V4SnGe3H4 (P-6m2)

V4SnGe3H4 was modelled from VSnH (Cm; itself made from V2H by substitution) by replacing 75% of the Sn by Ge in an ordered pattern.

How was it computed?
VASP relaxed the cell in PBEsol, with PBE PAW potentials (H, V_sv, Ge_d, Sn_d), a 520 eV cutoff, Gaussian smearing of 0.1 eV. A copy was also relaxed with the machine-learned potential MACE-MPA-0 and PBE (GPAW).

Computing times, on virtual CPUs of a shared server
Method | k-points | One run
PBEsol (VASP) | 8×6×6 | not given
PBE (GPAW) | 8×6×6 | 96 s on 4 CPUs
MACE-MPA-0 | n/a | under 1 s on 1 CPU
One run is the wall time to compute the 12-atom cell from scratch, at fixed geometry with those k-points, plus any analysis of its bands, orbitals and charges, which differs between methods.

The density of states is a broadened average over interpolated bands, and can be 20% or more from the value at the Fermi level itself.

Where are the atoms?
The crystal is hexagonal (P-6m2). Its primitive cell in extended XYZ format, in Å:
12
Lattice="-0.2673 0 3.5915 5.5661 -3.2225 0.4142 5.5661 3.2225 0.4142" pbc="T T T"
H -0.045 0 0.599
H 8.304 -1.609 1.22
H 8.304 1.609 1.22
H 5.524 0 1.013
V 3.666 0 0.875
V 6.409 1.681 1.079
V 6.409 -1.681 1.079
V 9.313 0 1.295
Ge 1.678 0 2.532
Ge 4.46 1.611 2.74
Ge 4.46 -1.611 2.74
Sn 7.243 0 2.947

What does the calculation predict?
Formation energy (eV/atom): PBEsol gives −0.195, MACE-MPA-0 gives −0.128, PBE gives −0.096
Volume per atom (Å³): PBEsol gives 10.80, MACE-MPA-0 gives 11.11, PBE gives 11.25
Bulk modulus (GPa): MACE-MPA-0 gives 124
Density of states within 0.4 eV of E_F (states/eV per atom): PBEsol gives 0.49, PBE gives 0.53

It has no band gap in PBEsol, and the states at the Fermi level are mainly V d.

What is known of its stability?
At 0 K, MACE-MPA-0 finds it unstable, with imaginary vibration at the zone centre (down to 382i cm⁻¹). Its PBEsol energy of mixing from VSnH and VGeH in the P-6m2 structure is +25 meV/atom.